Crystal record: NbV2B6 (P6/mmm)

The starting structure is a calculated one from the Alexandria database (agm005607833).

Method
r2SCAN: meta-GGA DFT (our DFT code), gave the structure
PBEsol: plane-wave DFT (our DFT code), relaxed for itself

Computing times, on virtual CPUs of a shared AMD EPYC server
Method | k-points | One run
r2SCAN (our DFT code) | 8×8×11 | 26 s on 1 CPU
PBEsol (our DFT code) | 8×8×11 | 15 s on 1 CPU
MS2 (GPAW) | 8×8×11 | not given
rMGGAC (VASP) | 8×8×11 | not given
HSE06 (our DFT code) | 8×8×10 | 34 s on 4 CPUs
PBEsol+DMFT (w2dynamics) | 18×12×12 | not given
One run is the wall time to compute the 9-atom cell from scratch, at fixed geometry with those k-points, plus any analysis of its bands, orbitals and charges, which differs between methods. DMFT's k-points and times are for primitive cells, which can have fewer atoms, and one run covers its bands and all the iterations of its loop.

The resistivity is only the part that phonons cause in a perfect, ordered crystal, by the Boltzmann equation with harmonic phonons and no thermal expansion. In tests, half of 74 compounds measured 1.1 to 2 times r2SCAN's value, or 1.2 to 2.1 times PBEsol's, in part from their defects. A quarter measured more, carbides often several times as much, and a few about a third less than was computed. The mean over directions is the inverse of the mean conductivity, and is near a polycrystal's value.

Structure
The crystal is hexagonal (P6/mmm). Its primitive cell in extended XYZ format, in Å:
9
Lattice="5.2476 0 0 -2.6238 4.5446 0 0 0 3.136" pbc="T T T"
B 1.774 0 1.568
B 3.474 0 1.568
B 0.887 1.536 1.568
B 1.737 3.009 1.568
B -0.887 1.536 1.568
B -1.737 3.009 1.568
V 0 3.03 0
V 2.624 1.515 0
Nb 0 0 0

Properties
Property | Method and value
Formation energy (eV/atom) | r2SCAN gives −0.739, PBEsol gives −0.767
Volume per atom (Å³) | r2SCAN gives 8.31, PBEsol gives 8.20
Resistivity from phonons at 300 K (mean over directions), in μΩ cm | r2SCAN gives 12.0, PBEsol gives 10.9
Bulk modulus (GPa) | PBEsol gives 298

It has no band gap in r2SCAN, and the states at the Fermi level are mainly V d. It has none in HSE06 either. Dynamical mean-field theory (PBEsol+DMFT in w2dynamics; U = 3 eV and J = 0.48 eV on Nb d; U = 4.9 eV and J = 0.64 eV on V d) describes the paramagnet at 600 K. Such results depend on U and J. The paramagnet is a Fermi liquid. It has a mass enhancement of 1.2 and no large unscreened d moment.

Stability
At 0 K, r2SCAN finds no imaginary vibration in a supercell of 144 atoms.